Relaxed structures: Ta2CuAl

In Ta2CuAl, every Ta atom was replaced by Ti or Co. Each began in the structure of Ta2CuAl, and the atoms and the lattice relaxed within its symmetry.

Ti2CuAl (Pmmm), relaxed in PBE (VASP):
{"group": "Pmmm", "cell": {"a": 2.908, "b": 3.914, "c": 5.368}, "sites": [["Al", "1c", 0, 0, 0.5], ["Cu", "1a", 0, 0, 0], ["Ti", "2t", 0.5, 0.5, 0.2453]]}

Co2CuAl (P4/mmm), spin-polarized, relaxed in PBE (VASP):
{"group": "P4/mmm", "cell": {"a": 2.864, "c": 5.617}, "sites": [["Al", "1b", 0, 0, 0.5], ["Co", "2h", 0.5, 0.5, 0.2508], ["Cu", "1a", 0, 0, 0]]}

Co2CuAl (Pmmm), held on the lattice of Ta2CuAl, spin-polarized, relaxed in PBE (VASP):
{"group": "Pmmm", "cell": {"a": 2.844, "b": 4.02, "c": 5.594}, "sites": [["Al", "1c", 0, 0, 0.5], ["Co", "2t", 0.5, 0.5, 0.2926], ["Cu", "1a", 0, 0, 0]]}
